GaAl2BSb4 (Pm)

This crystal was derived from GaAl2BN4 (Pm; itself made from AlN by substitution) by replacing N by Sb.

How was it computed?
PBE: plane-wave DFT (VASP), gave the structure
MACE-MPA-0+D3(BJ): machine-learned potential, relaxed for itself

Computing times, on virtual CPUs of a shared server
Method | k-points | Work | Runs | Total CPU time
PBE (VASP) | 4×7×4 or 5×8×5 | 4 cells of 8 atoms, relaxed | 33 | 22 min
MACE-MPA-0+D3(BJ) | n/a | 4 cells of 8 atoms, relaxed, some with phonons and elastic constants | 125 | 1 min
This crystal was computed as one of a series. A total includes any relaxation, mostly from another method's geometry, and further runs for band edges, spin states, other properties or references, whose cells and meshes can differ.

Where are the atoms?
data_GaAl2BSb4
_symmetry_space_group_name_H-M 'Pm'
_symmetry_Int_Tables_number 6
_cell_length_a 6.966
_cell_length_b 4.194
_cell_length_c 7.377
_cell_angle_alpha 90
_cell_angle_beta 90.11
_cell_angle_gamma 90
loop_
_atom_site_label
_atom_site_fract_x
_atom_site_fract_y
_atom_site_fract_z
B1 0.4985 0 0.6672
Sb1 0.1115 0.5 0.1589
Sb2 0.6116 0 0.3696
Sb3 0.163 0 0.6653
Sb4 0.6078 0.5 0.8087
Al1 0.4951 0.5 0.1694
Al2 0.9953 0 0.3425
Ga1 0.9972 0.5 0.8182

Al has 4 Sb at 2.63 to 2.78 Å; Ga has 4 Sb at 2.63 to 2.71 Å; B has 4 Sb at 2.33 to 2.46 Å.

What is known of its stability?
At 0 K, MACE-MPA-0+D3(BJ) finds no imaginary vibration in a supercell of 32 atoms. In PBE it is unstable against its elements.

What does the calculation predict?
Property | Method and value
Formation energy (eV/atom) | PBE gives 0.084, MACE-MPA-0+D3(BJ) gives 0.108
Volume per atom (Å³) | PBE gives 26.94, MACE-MPA-0+D3(BJ) gives 25.99
Bulk modulus (GPa) | MACE-MPA-0+D3(BJ) gives 68

It has no band gap in PBE.